Relaxed structures from a DFT study of N on Ge's site in Ge (Fd-3m)

They can include metastable forms and reference structures, such as a clean host or a free molecule. Learned potentials proposed many of the starting structures, and made any amorphous part.

A periodic cell (Ge53N, charge -1), relaxed in r2SCAN with forces of up to 0.16 eV/Å left:
54
Lattice="8.5147 -8.5147 0 8.5147 0 8.5147 0 -8.5147 8.5147" pbc="T T T"
Ge 7.959 -6.512 1.911
Ge 1.997 -0.561 1.912
Ge 4.968 -3.546 2.135
Ge 9.265 -10.594 3.495
Ge 6.438 -7.762 3.495
Ge 3.55 -4.966 3.56
Ge 7.81 -9.22 4.931
Ge 10.641 -6.389 4.934
Ge 4.951 -6.391 4.979
Ge 2.125 -3.565 4.98
Ge 7.81 -3.528 4.977
Ge 4.985 -0.705 4.977
Ge 9.203 -13.535 6.444
Ge 6.392 -10.633 6.368
Ge 12.07 -10.648 6.39
Ge 3.489 -7.82 6.445
Ge 9.225 -7.804 6.377
Ge 6.381 -4.959 6.389
Ge 7.784 -12.062 7.798
Ge 4.963 -9.242 7.798
Ge 10.645 -9.224 7.795
Ge 7.805 -6.385 7.794
Ge 13.486 -6.37 7.796
Ge 4.966 -3.549 7.818
Ge 10.661 -3.546 7.796
Ge 1.9 -6.607 7.982
Ge 8.039 -0.482 7.969
N 9.221 -16.321 9.246
Ge 6.409 -13.505 9.244
Ge 11.995 -13.545 9.226
Ge 3.522 -10.622 9.245
Ge 9.222 -10.646 9.221
Ge 14.972 -10.575 9.217
Ge 6.381 -7.806 9.221
Ge 12.069 -7.803 9.222
Ge 9.228 -4.964 9.221
Ge 10.633 -12.07 10.643
Ge 7.801 -9.227 10.636
Ge 13.498 -9.213 10.641
Ge 4.954 -6.396 10.643
Ge 10.648 -6.383 10.637
Ge 7.817 -3.536 10.639
Ge 12.016 -16.357 12.016
Ge 9.189 -13.526 12.016
Ge 14.901 -13.479 12.048
Ge 12.067 -10.641 12.049
Ge 6.386 -10.643 12.075
Ge 9.225 -7.804 12.063
Ge 13.483 -12.062 13.465
Ge 10.647 -9.231 13.469
Ge 7.797 -6.383 13.468
Ge 12.059 -13.488 14.884
Ge 14.956 -16.312 14.958
Ge 9.237 -10.591 14.957

A periodic cell (Ge53N, charge -3), relaxed in r2SCAN with forces of up to 0.12 eV/Å left:
54
Lattice="8.5147 -8.5147 0 8.5147 0 8.5147 0 -8.5147 8.5147" pbc="T T T"
N 8.816 -8.206 1.646
Ge 4.969 -3.543 2.098
Ge 7.934 -6.627 2.219
Ge 1.879 -0.575 2.215
Ge 3.548 -4.966 3.542
Ge 9.181 -10.707 3.585
Ge 6.321 -7.846 3.587
Ge 7.757 -9.273 4.98
Ge 4.938 -6.389 4.975
Ge 10.654 -6.374 4.969
Ge 2.126 -3.576 4.975
Ge 7.844 -3.508 4.975
Ge 5.003 -0.667 4.975
Ge 9.226 -13.544 6.349
Ge 3.483 -7.807 6.344
Ge 6.34 -10.69 6.408
Ge 12.09 -10.649 6.363
Ge 9.21 -7.82 6.369
Ge 6.38 -4.941 6.363
Ge 7.799 -12.126 7.777
Ge 4.901 -9.233 7.774
Ge 10.646 -9.238 7.78
Ge 1.85 -6.668 7.81
Ge 7.791 -6.385 7.78
Ge 13.503 -6.394 7.771
Ge 5.022 -3.494 7.828
Ge 10.631 -3.527 7.771
Ge 11.968 -13.576 9.035
Ge 15.129 -10.419 8.994
Ge 9.213 -10.673 9.199
Ge 6.354 -7.817 9.196
Ge 12.069 -7.806 9.216
Ge 9.225 -4.964 9.216
Ge 6.46 -13.587 9.273
Ge 3.438 -10.569 9.271
Ge 10.655 -12.13 10.565
Ge 13.536 -9.26 10.552
Ge 7.794 -9.234 10.611
Ge 4.899 -6.375 10.564
Ge 10.633 -6.399 10.633
Ge 7.771 -3.496 10.551
Ge 12.04 -16.31 12.045
Ge 9.232 -13.501 12.048
Ge 14.882 -13.48 11.971
Ge 12.065 -10.662 11.971
Ge 6.379 -10.647 12.067
Ge 9.21 -7.82 12.063
Ge 13.467 -12.078 13.418
Ge 10.63 -9.299 13.438
Ge 7.737 -6.394 13.437
Ge 12.072 -13.472 14.905
Ge 15.012 -16.382 15.026
Ge 9.154 -10.533 15.032
Ge 8.444 -8.584 16.699

A periodic cell (Ge53N, charge -2, net moment 1 μB), relaxed in r2SCAN with forces of up to 0.14 eV/Å left:
54
Lattice="8.5147 -8.5147 0 8.5147 0 8.5147 0 -8.5147 8.5147" pbc="T T T"
N 8.752 -8.279 1.521
Ge 4.985 -3.527 2.119
Ge 7.913 -6.655 2.156
Ge 1.86 -0.606 2.157
Ge 3.558 -4.956 3.539
Ge 9.172 -10.698 3.578
Ge 6.331 -7.854 3.576
Ge 7.762 -9.265 4.981
Ge 4.963 -6.376 4.957
Ge 10.65 -6.378 4.979
Ge 2.139 -3.55 4.959
Ge 7.836 -3.499 5.009
Ge 5.015 -0.674 5.012
Ge 9.242 -13.506 6.346
Ge 3.52 -7.791 6.339
Ge 6.344 -10.685 6.403
Ge 12.083 -10.647 6.383
Ge 9.209 -7.82 6.378
Ge 6.38 -4.947 6.382
Ge 7.809 -12.103 7.774
Ge 4.924 -9.221 7.771
Ge 10.643 -9.232 7.79
Ge 1.847 -6.67 7.773
Ge 7.795 -6.388 7.79
Ge 13.494 -6.37 7.805
Ge 4.984 -3.532 7.835
Ge 10.654 -3.537 7.804
Ge 11.94 -13.604 9.072
Ge 15.057 -10.487 9.057
Ge 9.214 -10.663 9.21
Ge 6.363 -7.816 9.209
Ge 12.067 -7.807 9.223
Ge 9.22 -4.965 9.224
Ge 6.47 -13.558 9.265
Ge 3.467 -10.563 9.261
Ge 10.632 -12.137 10.574
Ge 13.511 -9.264 10.577
Ge 7.8 -9.227 10.624
Ge 4.892 -6.397 10.577
Ge 10.642 -6.388 10.635
Ge 7.764 -3.518 10.576
Ge 14.859 -13.491 11.98
Ge 12.053 -10.686 11.977
Ge 12.026 -16.325 12.054
Ge 9.219 -13.517 12.052
Ge 6.394 -10.632 12.091
Ge 9.22 -7.809 12.06
Ge 13.463 -12.08 13.429
Ge 10.67 -9.26 13.422
Ge 7.776 -6.355 13.423
Ge 12.069 -13.474 14.909
Ge 15.02 -16.28 15.008
Ge 9.257 -10.524 15.011
Ge 8.38 -8.648 16.605

A periodic cell (Ge53N, charge -2, net moment 1 μB), relaxed in r2SCAN with forces of up to 0.28 eV/Å left:
54
Lattice="8.5147 -8.5147 0 8.5147 0 8.5147 0 -8.5147 8.5147" pbc="T T T"
Ge 7.97 -6.542 1.983
Ge 1.969 -0.553 1.985
Ge 4.979 -3.535 2.11
Ge 9.246 -10.606 3.492
Ge 6.424 -7.78 3.492
Ge 3.56 -4.954 3.545
Ge 7.801 -9.227 4.927
Ge 10.656 -6.374 4.925
Ge 4.964 -6.395 4.954
Ge 2.119 -3.55 4.953
Ge 7.837 -3.51 4.964
Ge 5.005 -0.677 4.966
Ge 9.248 -13.511 6.427
Ge 6.386 -10.641 6.37
Ge 12.082 -10.639 6.359
Ge 3.511 -7.78 6.427
Ge 9.23 -7.8 6.358
Ge 6.391 -4.949 6.359
Ge 7.805 -12.065 7.775
Ge 4.96 -9.224 7.774
Ge 10.653 -9.221 7.776
Ge 7.808 -6.378 7.775
Ge 13.507 -6.367 7.78
Ge 4.967 -3.548 7.798
Ge 10.665 -3.533 7.779
Ge 1.821 -6.686 7.968
Ge 8.108 -0.417 8.009
Ge 11.971 -13.569 9.143
Ge 6.445 -13.519 9.244
Ge 3.507 -10.589 9.241
Ge 9.228 -10.641 9.21
Ge 14.986 -10.566 9.151
Ge 6.385 -7.802 9.208
Ge 12.077 -7.795 9.206
Ge 9.236 -4.959 9.207
N 9.163 -16.386 9.502
Ge 10.648 -12.084 10.606
Ge 7.811 -9.216 10.629
Ge 13.509 -9.226 10.607
Ge 4.941 -6.381 10.604
Ge 10.652 -6.381 10.629
Ge 7.806 -3.528 10.608
Ge 12.03 -16.341 12.008
Ge 9.204 -13.514 12.009
Ge 14.902 -13.484 12.022
Ge 12.064 -10.641 12.022
Ge 6.392 -10.637 12.065
Ge 9.232 -7.798 12.069
Ge 13.487 -12.059 13.438
Ge 10.665 -9.228 13.469
Ge 7.804 -6.364 13.47
Ge 12.073 -13.477 14.88
Ge 14.98 -16.323 14.966
Ge 9.225 -10.575 14.964

A periodic cell (Ge127N, charge -3), relaxed in r2SCAN with forces of up to 0.15 eV/Å left:
128
Lattice="11.353 -11.353 0 11.353 0 11.353 0 -11.353 11.353" pbc="T T T"
N 11.659 -11.046 1.606
Ge 7.871 -6.448 2.095
Ge 4.906 -3.483 2.095
Ge 10.786 -9.48 2.217
Ge 1.871 -0.568 2.215
Ge 6.4 -7.802 3.543
Ge 3.552 -4.954 3.543
Ge 12.034 -13.533 3.602
Ge 9.174 -10.672 3.602
Ge 4.979 -6.375 4.95
Ge 10.654 -6.4 4.946
Ge 4.953 -0.7 4.946
Ge 10.613 -12.094 4.993
Ge 7.785 -9.224 4.988
Ge 13.497 -9.211 4.993
Ge 2.13 -3.57 4.988
Ge 7.809 -3.545 4.96
Ge 12.061 -16.334 6.398
Ge 9.206 -13.501 6.422
Ge 14.91 -13.485 6.389
Ge 12.055 -10.653 6.388
Ge 6.373 -10.646 6.397
Ge 3.559 -7.796 6.378
Ge 9.223 -7.797 6.389
Ge 6.392 -4.963 6.391
Ge 10.637 -14.924 7.82
Ge 7.784 -12.071 7.82
Ge 13.482 -12.067 7.806
Ge 4.963 -9.224 7.803
Ge 10.641 -9.225 7.806
Ge 16.334 -9.222 7.809
Ge 2.131 -6.392 7.803
Ge 7.821 -6.367 7.818
Ge 13.486 -6.373 7.809
Ge 4.989 -3.533 7.818
Ge 10.691 -3.49 7.84
Ge 7.866 -0.663 7.84
Ge 12.11 -19.203 9.201
Ge 9.225 -16.353 9.249
Ge 14.917 -16.329 9.22
Ge 6.356 -13.482 9.249
Ge 12.064 -13.492 9.233
Ge 17.789 -13.47 9.228
Ge 3.505 -10.598 9.199
Ge 9.215 -10.644 9.233
Ge 14.909 -10.647 9.23
Ge 6.379 -7.792 9.221
Ge 12.061 -7.799 9.23
Ge 9.237 -4.92 9.229
Ge 10.673 -17.799 10.623
Ge 7.793 -14.915 10.645
Ge 13.488 -14.917 10.643
Ge 10.64 -12.068 10.644
Ge 16.343 -12.063 10.64
Ge 4.908 -12.036 10.62
Ge 19.202 -9.255 10.612
Ge 7.79 -9.221 10.643
Ge 13.487 -9.222 10.641
Ge 10.644 -6.366 10.64
Ge 16.328 -6.38 10.635
Ge 13.454 -3.509 10.612
Ge 1.874 -9.483 10.673
Ge 4.95 -6.405 10.666
Ge 7.904 -3.452 10.686
Ge 14.794 -19.267 11.94
Ge 20.806 -13.257 11.906
Ge 17.772 -16.291 12.023
Ge 9.35 -19.302 12.079
Ge 6.38 -16.328 12.085
Ge 12.06 -16.347 12.059
Ge 9.216 -13.491 12.067
Ge 14.913 -13.487 12.058
Ge 3.405 -13.359 12.079
Ge 6.359 -10.649 12.058
Ge 12.064 -10.644 12.067
Ge 17.771 -10.644 12.069
Ge 9.221 -7.796 12.058
Ge 14.908 -7.8 12.069
Ge 12.063 -4.939 12.069
Ge 13.501 -17.789 13.44
Ge 19.218 -12.099 13.433
Ge 4.919 -9.208 13.44
Ge 10.609 -3.492 13.433
Ge 10.647 -14.913 13.476
Ge 16.335 -14.913 13.472
Ge 7.793 -12.06 13.476
Ge 13.488 -12.07 13.477
Ge 10.637 -9.22 13.477
Ge 16.332 -9.231 13.474
Ge 7.796 -6.374 13.472
Ge 13.478 -6.377 13.474
Ge 14.865 -21.98 14.887
Ge 12.082 -19.194 14.888
Ge 17.718 -19.165 14.874
Ge 9.221 -16.338 14.895
Ge 14.896 -16.342 14.874
Ge 20.589 -16.301 14.874
Ge 6.369 -13.487 14.896
Ge 12.062 -13.488 14.904
Ge 17.76 -13.472 14.874
Ge 9.219 -10.646 14.904
Ge 14.905 -10.643 14.903
Ge 12.065 -7.803 14.903
Ge 16.32 -17.741 16.311
Ge 13.483 -14.927 16.306
Ge 19.158 -14.902 16.307
Ge 10.642 -12.065 16.323
Ge 16.33 -12.074 16.305
Ge 7.781 -9.224 16.306
Ge 13.48 -9.228 16.322
Ge 10.633 -6.378 16.306
Ge 20.574 -19.166 17.723
Ge 17.741 -16.32 17.74
Ge 14.894 -13.487 17.723
Ge 17.74 -22.012 17.75
Ge 14.911 -19.15 17.763
Ge 12.048 -16.321 17.751
Ge 9.225 -13.483 17.759
Ge 12.062 -10.646 17.756
Ge 19.16 -17.748 19.149
Ge 16.312 -14.901 19.148
Ge 13.482 -12.095 19.16
Ge 10.614 -9.225 19.159
Ge 17.759 -19.169 20.594
Ge 14.893 -16.304 20.593
Ge 20.719 -22.068 20.703
Ge 11.992 -13.345 20.705
Ge 11.263 -11.447 22.363

A periodic cell (Ge127N, charge -2, net moment 1 μB), relaxed in r2SCAN with forces of up to 0.17 eV/Å left:
128
Lattice="11.353 -11.353 0 11.353 0 11.353 0 -11.353 11.353" pbc="T T T"
N 11.596 -11.109 1.484
Ge 10.765 -9.504 2.148
Ge 7.871 -6.434 2.099
Ge 4.918 -3.482 2.099
Ge 1.848 -0.589 2.147
Ge 6.403 -7.801 3.534
Ge 3.553 -4.951 3.533
Ge 12.027 -13.526 3.583
Ge 9.181 -10.678 3.583
Ge 4.983 -6.371 4.938
Ge 10.655 -6.403 4.941
Ge 4.95 -0.7 4.941
Ge 10.618 -12.088 4.983
Ge 7.795 -9.221 4.971
Ge 13.493 -9.214 4.978
Ge 2.133 -3.559 4.971
Ge 7.813 -3.541 4.963
Ge 12.063 -16.323 6.382
Ge 9.209 -13.497 6.41
Ge 14.909 -13.482 6.383
Ge 12.057 -10.65 6.381
Ge 6.384 -10.644 6.382
Ge 3.563 -7.79 6.364
Ge 9.225 -7.798 6.382
Ge 6.393 -4.961 6.385
Ge 10.639 -14.917 7.809
Ge 7.789 -12.067 7.809
Ge 13.483 -12.064 7.798
Ge 4.977 -9.214 7.782
Ge 10.643 -9.224 7.798
Ge 16.332 -9.221 7.802
Ge 2.14 -6.377 7.783
Ge 7.82 -6.368 7.807
Ge 13.486 -6.375 7.802
Ge 4.987 -3.533 7.807
Ge 10.68 -3.475 7.857
Ge 7.88 -0.674 7.857
Ge 12.119 -19.178 9.184
Ge 9.225 -16.345 9.236
Ge 14.916 -16.323 9.214
Ge 6.363 -13.482 9.236
Ge 12.064 -13.488 9.224
Ge 17.778 -13.474 9.228
Ge 3.529 -10.588 9.182
Ge 9.219 -10.643 9.224
Ge 14.908 -10.645 9.223
Ge 6.383 -7.791 9.214
Ge 12.062 -7.8 9.223
Ge 9.233 -4.93 9.228
Ge 10.675 -17.785 10.608
Ge 7.797 -14.91 10.637
Ge 13.486 -14.912 10.634
Ge 10.642 -12.065 10.636
Ge 16.337 -12.061 10.635
Ge 4.921 -12.032 10.607
Ge 1.862 -9.492 10.629
Ge 7.794 -9.221 10.634
Ge 13.486 -9.222 10.636
Ge 19.18 -9.224 10.634
Ge 10.645 -6.372 10.635
Ge 16.329 -6.378 10.632
Ge 13.482 -3.528 10.634
Ge 4.936 -6.417 10.652
Ge 7.876 -3.48 10.676
Ge 14.776 -19.284 11.932
Ge 20.759 -13.302 11.927
Ge 17.751 -16.309 12.033
Ge 9.347 -19.277 12.069
Ge 6.384 -16.322 12.074
Ge 12.061 -16.343 12.051
Ge 9.219 -13.488 12.059
Ge 14.909 -13.487 12.053
Ge 3.429 -13.36 12.067
Ge 6.362 -10.646 12.051
Ge 12.064 -10.643 12.06
Ge 17.762 -10.647 12.066
Ge 9.219 -7.798 12.053
Ge 14.908 -7.799 12.06
Ge 12.06 -4.947 12.066
Ge 13.49 -17.797 13.427
Ge 19.203 -12.099 13.434
Ge 4.908 -9.216 13.428
Ge 10.608 -3.505 13.434
Ge 10.648 -14.91 13.467
Ge 16.324 -14.915 13.469
Ge 7.796 -12.059 13.467
Ge 13.488 -12.067 13.47
Ge 10.639 -9.219 13.47
Ge 16.329 -9.227 13.469
Ge 7.791 -6.383 13.469
Ge 13.48 -6.378 13.469
Ge 14.843 -21.99 14.861
Ge 12.071 -19.216 14.861
Ge 17.708 -19.173 14.866
Ge 14.887 -16.353 14.865
Ge 9.227 -16.329 14.897
Ge 20.578 -16.308 14.872
Ge 6.377 -13.48 14.897
Ge 12.063 -13.486 14.894
Ge 17.752 -13.481 14.872
Ge 9.22 -10.644 14.894
Ge 14.905 -10.642 14.896
Ge 12.065 -7.803 14.896
Ge 16.318 -17.743 16.302
Ge 13.483 -14.925 16.295
Ge 19.157 -14.903 16.304
Ge 10.646 -12.061 16.312
Ge 16.333 -12.069 16.297
Ge 7.783 -9.225 16.296
Ge 13.483 -9.224 16.313
Ge 10.638 -6.374 16.297
Ge 14.909 -19.152 17.749
Ge 20.567 -19.157 17.708
Ge 17.738 -16.322 17.73
Ge 14.903 -13.494 17.707
Ge 12.064 -10.643 17.743
Ge 17.752 -22.005 17.752
Ge 12.055 -16.308 17.753
Ge 9.234 -13.473 17.756
Ge 19.158 -17.743 19.141
Ge 16.317 -14.901 19.141
Ge 13.513 -12.072 19.133
Ge 10.636 -9.194 19.133
Ge 17.752 -19.16 20.582
Ge 14.9 -16.308 20.582
Ge 20.709 -21.977 20.685
Ge 12.083 -13.352 20.685
Ge 11.184 -11.524 22.278

A periodic cell (Ge127N, charge -1), relaxed in r2SCAN with forces of up to 0.14 eV/Å left:
128
Lattice="11.353 -11.353 0 11.353 0 11.353 0 -11.353 11.353" pbc="T T T"
Ge 10.816 -9.399 1.951
Ge 1.952 -0.535 1.952
Ge 7.832 -6.413 2.122
Ge 4.941 -3.523 2.121
Ge 12.074 -13.423 3.49
Ge 9.283 -10.633 3.489
Ge 6.394 -7.805 3.548
Ge 3.548 -4.959 3.548
Ge 7.831 -9.232 4.943
Ge 10.65 -6.413 4.943
Ge 2.122 -3.523 4.944
Ge 4.941 -0.703 4.943
Ge 10.641 -12.067 4.956
Ge 13.486 -9.222 4.956
Ge 4.968 -6.386 4.969
Ge 7.804 -3.549 4.97
Ge 12.07 -16.322 6.389
Ge 9.225 -13.481 6.384
Ge 14.899 -13.48 6.38
Ge 6.385 -10.637 6.389
Ge 12.062 -10.643 6.372
Ge 3.55 -7.804 6.397
Ge 9.225 -7.807 6.379
Ge 6.385 -4.967 6.39
Ge 10.644 -14.903 7.806
Ge 7.804 -12.064 7.806
Ge 13.479 -12.061 7.802
Ge 4.937 -9.236 7.838
Ge 10.646 -9.227 7.802
Ge 16.322 -9.226 7.806
Ge 2.119 -6.417 7.838
Ge 7.807 -6.388 7.81
Ge 13.482 -6.385 7.806
Ge 4.966 -3.547 7.81
Ge 10.654 -3.519 7.838
Ge 7.835 -0.7 7.838
Ge 9.224 -16.321 9.226
Ge 14.9 -16.331 9.226
Ge 6.384 -13.482 9.227
Ge 12.064 -13.483 9.224
Ge 17.749 -13.481 9.226
Ge 9.223 -10.641 9.224
Ge 14.901 -10.646 9.224
Ge 6.375 -7.806 9.225
Ge 12.06 -7.804 9.224
Ge 9.224 -4.956 9.225
Ge 12.07 -19.222 9.288
Ge 3.482 -10.636 9.289
Ge 10.64 -17.751 10.643
Ge 7.805 -14.902 10.648
Ge 13.481 -14.908 10.646
Ge 4.956 -12.067 10.643
Ge 10.643 -12.064 10.645
Ge 16.327 -12.062 10.646
Ge 7.799 -9.226 10.646
Ge 13.482 -9.225 10.644
Ge 19.168 -9.221 10.642
Ge 10.645 -6.38 10.646
Ge 16.32 -6.387 10.648
Ge 13.486 -3.537 10.642
Ge 4.935 -6.419 10.655
Ge 7.836 -3.517 10.656
Ge 1.934 -9.416 10.831
Ge 10.833 -0.517 10.832
N 12.058 -21.993 12.04
Ge 9.281 -19.216 12.072
Ge 14.83 -19.226 12.055
Ge 6.386 -16.321 12.069
Ge 12.061 -16.33 12.063
Ge 17.739 -16.321 12.055
Ge 9.224 -13.482 12.066
Ge 14.902 -13.483 12.06
Ge 3.49 -13.424 12.073
Ge 20.644 -13.413 12.055
Ge 6.375 -10.645 12.063
Ge 12.062 -10.643 12.064
Ge 17.75 -10.642 12.063
Ge 9.223 -7.804 12.059
Ge 14.899 -7.806 12.066
Ge 12.063 -4.955 12.063
Ge 13.482 -17.753 13.487
Ge 10.644 -14.907 13.485
Ge 16.323 -14.905 13.484
Ge 7.8 -12.063 13.484
Ge 13.484 -12.065 13.484
Ge 19.171 -12.064 13.487
Ge 4.953 -9.226 13.486
Ge 10.642 -9.224 13.484
Ge 16.325 -9.226 13.484
Ge 7.803 -6.386 13.483
Ge 13.481 -6.381 13.484
Ge 10.644 -3.535 13.486
Ge 14.841 -22.008 14.843
Ge 12.051 -19.218 14.842
Ge 17.736 -19.163 14.899
Ge 9.223 -16.328 14.902
Ge 14.897 -16.322 14.899
Ge 20.58 -16.318 14.898
Ge 6.377 -13.483 14.901
Ge 12.058 -13.481 14.902
Ge 17.741 -13.479 14.898
Ge 9.225 -10.647 14.902
Ge 14.9 -10.64 14.902
Ge 12.065 -7.806 14.902
Ge 16.321 -17.74 16.32
Ge 13.48 -14.903 16.323
Ge 19.158 -14.902 16.32
Ge 10.642 -12.065 16.33
Ge 16.322 -12.062 16.323
Ge 7.804 -9.228 16.323
Ge 13.483 -9.224 16.33
Ge 10.645 -6.385 16.323
Ge 17.74 -22.004 17.742
Ge 14.9 -19.159 17.737
Ge 20.58 -19.162 17.739
Ge 12.056 -16.319 17.741
Ge 17.738 -16.32 17.739
Ge 14.897 -13.479 17.739
Ge 12.062 -10.644 17.747
Ge 9.222 -13.484 17.751
Ge 19.16 -17.741 19.159
Ge 16.319 -14.9 19.159
Ge 13.484 -12.066 19.171
Ge 10.642 -9.224 19.171
Ge 20.64 -22.004 20.642
Ge 17.739 -19.158 20.579
Ge 14.9 -16.319 20.579
Ge 12.054 -13.417 20.642

A periodic cell (Ge127N, charge -3), relaxed in r2SCAN with forces of up to 0.19 eV/Å left:
128
Lattice="11.353 -11.353 0 11.353 0 11.353 0 -11.353 11.353" pbc="T T T"
N 11.531 -11.167 1.252
Ge 10.779 -9.551 2.02
Ge 1.8 -0.571 2.007
Ge 7.879 -6.433 2.104
Ge 4.921 -3.477 2.102
Ge 6.413 -7.795 3.538
Ge 3.554 -4.935 3.539
Ge 12.054 -13.479 3.556
Ge 9.225 -10.654 3.559
Ge 4.985 -6.37 4.946
Ge 10.679 -6.431 4.91
Ge 4.922 -0.676 4.905
Ge 10.629 -12.083 4.985
Ge 7.817 -9.227 4.966
Ge 13.49 -9.218 4.963
Ge 2.129 -3.537 4.968
Ge 7.816 -3.536 4.964
Ge 12.073 -16.31 6.386
Ge 9.218 -13.488 6.412
Ge 14.908 -13.462 6.365
Ge 6.395 -10.631 6.387
Ge 12.063 -10.643 6.378
Ge 3.569 -7.783 6.376
Ge 9.241 -7.796 6.369
Ge 6.396 -4.952 6.38
Ge 10.645 -14.916 7.821
Ge 7.796 -12.064 7.82
Ge 13.486 -12.063 7.805
Ge 4.984 -9.213 7.798
Ge 10.648 -9.225 7.806
Ge 16.33 -9.222 7.81
Ge 2.145 -6.37 7.798
Ge 7.834 -6.371 7.799
Ge 13.487 -6.378 7.808
Ge 4.985 -3.518 7.797
Ge 10.681 -3.483 7.857
Ge 7.878 -0.674 7.859
Ge 14.921 -16.3 9.209
Ge 12.067 -13.483 9.227
Ge 17.767 -13.464 9.222
Ge 9.222 -10.637 9.228
Ge 14.906 -10.641 9.225
Ge 6.401 -7.784 9.211
Ge 12.065 -7.8 9.227
Ge 9.24 -4.939 9.223
Ge 12.196 -19.183 9.26
Ge 9.238 -16.339 9.252
Ge 6.37 -13.471 9.252
Ge 3.523 -10.514 9.258
Ge 10.696 -17.785 10.624
Ge 13.488 -14.908 10.65
Ge 10.648 -12.062 10.647
Ge 16.334 -12.062 10.649
Ge 4.928 -12.017 10.621
Ge 7.801 -9.221 10.65
Ge 4.986 -6.367 10.639
Ge 10.648 -6.377 10.65
Ge 13.492 -3.535 10.646
Ge 7.806 -14.908 10.652
Ge 13.489 -9.224 10.65
Ge 19.18 -9.222 10.651
Ge 16.332 -6.381 10.65
Ge 7.819 -3.536 10.656
Ge 1.975 -9.384 10.821
Ge 10.772 -0.592 10.97
Ge 14.883 -19.176 11.947
Ge 9.35 -19.272 12.063
Ge 6.388 -16.318 12.083
Ge 12.069 -16.337 12.067
Ge 17.748 -16.311 12.059
Ge 9.225 -13.48 12.066
Ge 14.906 -13.483 12.065
Ge 20.581 -13.479 12.082
Ge 3.437 -13.36 12.057
Ge 6.368 -10.637 12.066
Ge 12.065 -10.64 12.068
Ge 17.754 -10.643 12.07
Ge 9.223 -7.799 12.064
Ge 14.906 -7.798 12.067
Ge 12.064 -4.951 12.069
Ge 13.522 -17.779 13.449
Ge 4.933 -9.189 13.449
Ge 10.655 -14.905 13.483
Ge 16.319 -14.914 13.493
Ge 7.805 -12.056 13.484
Ge 13.491 -12.063 13.49
Ge 19.156 -12.079 13.51
Ge 10.647 -9.219 13.491
Ge 16.333 -9.222 13.489
Ge 7.797 -6.391 13.491
Ge 13.489 -6.376 13.49
Ge 10.633 -3.556 13.51
Ge 14.795 -21.978 14.792
Ge 12.074 -19.258 14.794
Ge 17.726 -19.173 14.901
Ge 9.234 -16.329 14.9
Ge 14.886 -16.335 14.901
Ge 20.572 -16.335 14.914
Ge 6.373 -13.47 14.896
Ge 12.066 -13.48 14.909
Ge 17.723 -13.486 14.914
Ge 9.224 -10.639 14.909
Ge 14.906 -10.636 14.91
Ge 12.069 -7.798 14.908
Ge 16.323 -17.742 16.326
Ge 13.486 -14.905 16.334
Ge 19.159 -14.906 16.334
Ge 10.655 -12.055 16.335
Ge 16.319 -12.064 16.341
Ge 7.806 -9.224 16.337
Ge 13.488 -9.221 16.336
Ge 10.647 -6.391 16.341
Ge 17.739 -22.007 17.746
Ge 14.901 -19.158 17.744
Ge 12.048 -16.319 17.745
Ge 20.59 -19.173 17.765
Ge 17.739 -16.324 17.751
Ge 9.234 -13.472 17.757
Ge 14.887 -13.471 17.764
Ge 12.07 -10.637 17.767
Ge 19.17 -17.742 19.172
Ge 16.326 -14.897 19.17
Ge 13.522 -12.019 19.209
Ge 10.697 -9.19 19.212
Ge 17.747 -19.159 20.588
Ge 14.903 -16.316 20.585
Ge 20.701 -21.983 20.695
Ge 12.076 -13.367 20.686
